Relaxed structures: SrGaSiH

Films of SrGaSiH with (11-20) faces were cut to different thicknesses. Each has the bulk's composition, and bare surfaces. The in-plane lattice was held at the bulk's, and all atoms relaxed.

SrGaSiH (P3m1), relaxed in PBEsol (GPAW):
{"group": "P3m1", "cell": {"a": 4.171, "c": 4.85}, "sites": [["Ga", "1a", 0, 0, 0.455], ["H", "1a", 0, 0, 0.0845], ["Si", "1c", "2/3", "1/3", 0.5581], ["Sr", "1b", "1/3", "2/3", 0.0054]]}

The (11-20) surface of SrGaSiH (P3m1), 4.2 Å film, relaxed in r2SCAN (VASP) (doubtful):
8
Lattice="4.9864 0 0 0 7.2161 0 0 0 15.0755" pbc="T T F"
H 3.777 5.559 5.367
Sr 0.222 3.664 6.393
Si 2.561 1.395 6.505
Ga 2.899 6.219 6.592
Ga 2.899 2.611 8.483
Si 2.561 5.003 8.57
Sr 0.222 0.056 8.682
H 3.777 1.951 9.709

The (11-20) surface of SrGaSiH (P3m1), 4.2 Å film, relaxed in PBEsol (GPAW):
8
Lattice="4.8498 0 0 0 7.2254 0 0 0 15.0755" pbc="T T F"
H 3.693 5.532 5.3
Sr 0.207 3.682 6.407
Si 2.487 1.417 6.496
Ga 2.814 6.229 6.56
Ga 2.814 2.616 8.515
Si 2.487 5.03 8.58
Sr 0.207 0.069 8.669
H 3.693 1.919 9.775

The (11-20) surface of SrGaSiH (P3m1), 6.2 Å film, relaxed in r2SCAN (VASP) (doubtful):
12
Lattice="4.9864 0 0 0 7.2161 0 0 0 17.151" pbc="T T F"
H 3.047 5.283 5.34
Si 2.705 1.421 6.333
Sr 0.211 3.552 6.403
Ga 2.829 6.303 6.581
Sr 0.337 0.222 8.576
Ga 2.908 2.421 8.576
H 4.849 2.595 8.576
Si 2.7 4.94 8.576
Ga 2.829 6.303 10.57
Sr 0.211 3.552 10.748
Si 2.705 1.421 10.818
H 3.047 5.283 11.811

The (11-20) surface of SrGaSiH (P3m1), 6.2 Å film, relaxed in PBEsol (GPAW):
12
Lattice="4.8498 0 0 0 7.2254 0 0 0 17.151" pbc="T T F"
H 2.987 5.226 5.326
Si 2.629 1.442 6.301
Sr 0.202 3.594 6.436
Ga 2.748 6.316 6.566
Sr 0.318 0.234 8.576
Ga 2.771 2.414 8.576
H 4.781 2.603 8.576
Si 2.597 4.945 8.576
Ga 2.748 6.316 10.585
Sr 0.202 3.594 10.715
Si 2.629 1.442 10.85
H 2.987 5.226 11.825

The (11-20) surface of SrGaSiH (P3m1), 8.3 Å film, relaxed in r2SCAN (VASP) (doubtful):
16
Lattice="4.9864 0 0 0 7.2161 0 0 0 19.2266" pbc="T T F"
H 3.308 5.36 5.29
Si 2.566 1.392 6.368
Sr 0.053 3.472 6.39
Ga 2.819 6.282 6.533
Si 2.492 4.896 8.464
Sr 0.238 0.139 8.606
Ga 2.805 2.419 8.58
H 4.635 2.498 8.605
Sr 0.238 3.747 10.621
Ga 2.805 6.027 10.647
H 4.635 6.106 10.621
Si 2.492 1.288 10.762
Ga 2.819 2.674 12.693
Sr 0.053 7.08 12.837
Si 2.566 5 12.858
H 3.308 1.752 13.937

The (11-20) surface of SrGaSiH (P3m1), 8.3 Å film, relaxed in PBEsol (GPAW):
16
Lattice="4.8498 0 0 0 7.2254 0 0 0 19.2266" pbc="T T F"
H 3.212 5.311 5.248
Si 2.486 1.413 6.334
Sr 0.056 3.51 6.423
Ga 2.738 6.296 6.504
Si 2.424 4.905 8.456
Sr 0.208 0.141 8.616
Ga 2.688 2.414 8.572
H 4.588 2.503 8.599
Sr 0.208 3.754 10.611
H 4.588 6.115 10.628
Ga 2.688 6.027 10.655
Si 2.424 1.292 10.77
Ga 2.738 2.683 12.722
Sr 0.056 7.123 12.804
Si 2.486 5.026 12.892
H 3.212 1.698 13.979
